Tetragonal Ti2Pt2Cu2InAl from first principles

The starting structure is a calculated one from the Open Quantum Materials Database.

Method
The geometry is from r2SCAN (500 eV cutoff) under symmetry constraints. Values from the hybrid HSE06, PBEsol and the machine-learned potential PET-OMat-S follow a separate relaxation.

Computing times, on virtual CPUs of a shared AMD EPYC server
Method | k-points | One run
r2SCAN | 8×8×6 | 80 s on 1 CPU
PBEsol | 8×8×6 | 56 s on 1 CPU
r2SCAN+rVV10 | 8×8×6 | 46 s on 1 CPU
HSE06 | 7×7×5 | 70 s on 4 CPUs
PET-OMat-S | n/a | under 1 s on 1 CPU
One run is the wall time to compute the 8-atom cell from scratch, at fixed geometry with those k-points, plus any analysis of its bands, orbitals and charges, which differs between methods.

HSE06 tends to make a metal's bands too wide and its moments too large, so a GGA is often nearer to measurement. The density of states is a broadened average over interpolated bands, and can be 20% or more from the value at the Fermi level itself.

Structure
Tetragonal, P-4m2 (No. 115), with a = 4.341 Å, c = 6.389 Å
Al 1d (0, 0, 1/2)
Ti 1a (0, 0, 0), 1c (1/2, 1/2, 1/2)
Cu 2g (1/2, 0, 0.269)
In 1b (1/2, 1/2, 0)
Pt 2g (0, 1/2, 0.271)

Properties
Formation energy (eV/atom): r2SCAN gives −0.664, HSE06 gives −0.725, PBEsol gives −0.612, PET-OMat-S gives −0.604
Volume per atom (Å³): r2SCAN gives 15.05, HSE06 gives 15.03, PBEsol gives 14.83, PET-OMat-S gives 15.35
Bulk modulus (GPa): PBEsol gives 170, PET-OMat-S gives 150
Density of states at E_F (states/eV per atom): r2SCAN gives 0.41, HSE06 gives 0.23, PBEsol gives 0.43
Shear modulus (GPa): PBEsol gives 43, PET-OMat-S gives 40
Debye temperature from elasticity (K): PBEsol gives 275, PET-OMat-S gives 266
Highest phonon at Γ (cm⁻¹): PBEsol gives 311, PET-OMat-S gives 298

It has no band gap in r2SCAN. It has none in HSE06 either.

Stability
At 0 K, PET-OMat-S finds it unstable, with imaginary vibration in a supercell of 64 atoms (down to 29i cm⁻¹).